Relaxed structures: La2CuO4

Biaxial strain was applied to La2CuO4 in the (001) plane. Positive strain is tensile. The atoms and the rest of the lattice relaxed, so that the only stress is the imposed one.

La2CuO4 (I4/mmm), relaxed in vdW-DF3-opt1 (Quantum ESPRESSO):
{"group": "I4/mmm", "cell": {"a": 3.979, "c": 12.523}, "sites": [["Cu", "2a", 0, 0, 0], ["La", "4e", 0, 0, 0.3518], ["O", "4c", 0, 0.5, 0], ["O", "4d", 0, 0.5, 0.25]]}

La2CuO4 (I4/mmm), -2% biaxial strain in the (001) plane, relaxed in r2SCAN (our DFT code):
{"group": "I4/mmm", "cell": {"a": 3.911, "c": 12.798}, "sites": [["Cu", "2a", 0, 0, 0], ["La", "4e", 0, 0, 0.3522], ["O", "4c", 0, 0.5, 0], ["O", "4d", 0, 0.5, 0.25]]}

La2CuO4 (I4/mmm), -2% biaxial strain in the (001) plane, relaxed in PBEsol (our DFT code):
{"group": "I4/mmm", "cell": {"a": 3.88, "c": 12.692}, "sites": [["Cu", "2a", 0, 0, 0], ["La", "4e", 0, 0, 0.3524], ["O", "4c", 0, 0.5, 0], ["O", "4d", 0, 0.5, 0.25]]}

La2CuO4 (I4/mmm), -2% biaxial strain in the (001) plane, relaxed in vdW-DF3-opt1 (Quantum ESPRESSO):
{"group": "I4/mmm", "cell": {"a": 3.9, "c": 12.703}, "sites": [["Cu", "2a", 0, 0, 0], ["La", "4e", 0, 0, 0.3525], ["O", "4c", 0, 0.5, 0], ["O", "4d", 0, 0.5, 0.25]]}

La2CuO4 (I4/mmm), -1% biaxial strain in the (001) plane, relaxed in r2SCAN (our DFT code):
{"group": "I4/mmm", "cell": {"a": 3.951, "c": 12.71}, "sites": [["Cu", "2a", 0, 0, 0], ["La", "4e", 0, 0, 0.3519], ["O", "4c", 0, 0.5, 0], ["O", "4d", 0, 0.5, 0.25]]}

La2CuO4 (I4/mmm), -1% biaxial strain in the (001) plane, relaxed in PBEsol (our DFT code):
{"group": "I4/mmm", "cell": {"a": 3.92, "c": 12.6}, "sites": [["Cu", "2a", 0, 0, 0], ["La", "4e", 0, 0, 0.3521], ["O", "4c", 0, 0.5, 0], ["O", "4d", 0, 0.5, 0.25]]}

La2CuO4 (I4/mmm), -1% biaxial strain in the (001) plane, relaxed in vdW-DF3-opt1 (Quantum ESPRESSO):
{"group": "I4/mmm", "cell": {"a": 3.939, "c": 12.612}, "sites": [["Cu", "2a", 0, 0, 0], ["La", "4e", 0, 0, 0.3522], ["O", "4c", 0, 0.5, 0], ["O", "4d", 0, 0.5, 0.25]]}

La2CuO4 (I4/mmm), +1% biaxial strain in the (001) plane, relaxed in r2SCAN (our DFT code):
{"group": "I4/mmm", "cell": {"a": 4.031, "c": 12.544}, "sites": [["Cu", "2a", 0, 0, 0], ["La", "4e", 0, 0, 0.3511], ["O", "4c", 0, 0.5, 0], ["O", "4d", 0, 0.5, 0.25]]}

La2CuO4 (I4/mmm), +1% biaxial strain in the (001) plane, relaxed in PBEsol (our DFT code):
{"group": "I4/mmm", "cell": {"a": 3.999, "c": 12.429}, "sites": [["Cu", "2a", 0, 0, 0], ["La", "4e", 0, 0, 0.3513], ["O", "4c", 0, 0.5, 0], ["O", "4d", 0, 0.5, 0.25]]}

La2CuO4 (I4/mmm), +1% biaxial strain in the (001) plane, relaxed in vdW-DF3-opt1 (Quantum ESPRESSO):
{"group": "I4/mmm", "cell": {"a": 4.019, "c": 12.439}, "sites": [["Cu", "2a", 0, 0, 0], ["La", "4e", 0, 0, 0.3514], ["O", "4c", 0, 0.5, 0], ["O", "4d", 0, 0.5, 0.25]]}

La2CuO4 (I4/mmm), +2% biaxial strain in the (001) plane, relaxed in r2SCAN (our DFT code):
{"group": "I4/mmm", "cell": {"a": 4.071, "c": 12.468}, "sites": [["Cu", "2a", 0, 0, 0], ["La", "4e", 0, 0, 0.3507], ["O", "4c", 0, 0.5, 0], ["O", "4d", 0, 0.5, 0.25]]}

La2CuO4 (I4/mmm), +2% biaxial strain in the (001) plane, relaxed in PBEsol (our DFT code):
{"group": "I4/mmm", "cell": {"a": 4.038, "c": 12.349}, "sites": [["Cu", "2a", 0, 0, 0], ["La", "4e", 0, 0, 0.3509], ["O", "4c", 0, 0.5, 0], ["O", "4d", 0, 0.5, 0.25]]}

La2CuO4 (I4/mmm), +2% biaxial strain in the (001) plane, relaxed in vdW-DF3-opt1 (Quantum ESPRESSO):
{"group": "I4/mmm", "cell": {"a": 4.059, "c": 12.358}, "sites": [["Cu", "2a", 0, 0, 0], ["La", "4e", 0, 0, 0.351], ["O", "4c", 0, 0.5, 0], ["O", "4d", 0, 0.5, 0.25]]}

La2CuO4 (I4/mmm), +2% biaxial strain in the (001) plane, other dimensions held, relaxed in r2SCAN (our DFT code):
{"group": "I4/mmm", "cell": {"a": 4.071, "c": 12.626}, "sites": [["Cu", "2a", 0, 0, 0], ["La", "4e", 0, 0, 0.3504], ["O", "4c", 0, 0.5, 0], ["O", "4d", 0, 0.5, 0.25]]}

La2CuO4 (I4/mmm), +2% biaxial strain in the (001) plane, other dimensions held, relaxed in PBEsol (our DFT code):
{"group": "I4/mmm", "cell": {"a": 4.038, "c": 12.513}, "sites": [["Cu", "2a", 0, 0, 0], ["La", "4e", 0, 0, 0.3505], ["O", "4c", 0, 0.5, 0], ["O", "4d", 0, 0.5, 0.25]]}

La2CuO4 (I4/mmm), +2% biaxial strain in the (001) plane, other dimensions held, relaxed in vdW-DF3-opt1 (Quantum ESPRESSO):
{"group": "I4/mmm", "cell": {"a": 4.059, "c": 12.524}, "sites": [["Cu", "2a", 0, 0, 0], ["La", "4e", 0, 0, 0.3507], ["O", "4c", 0, 0.5, 0], ["O", "4d", 0, 0.5, 0.25]]}
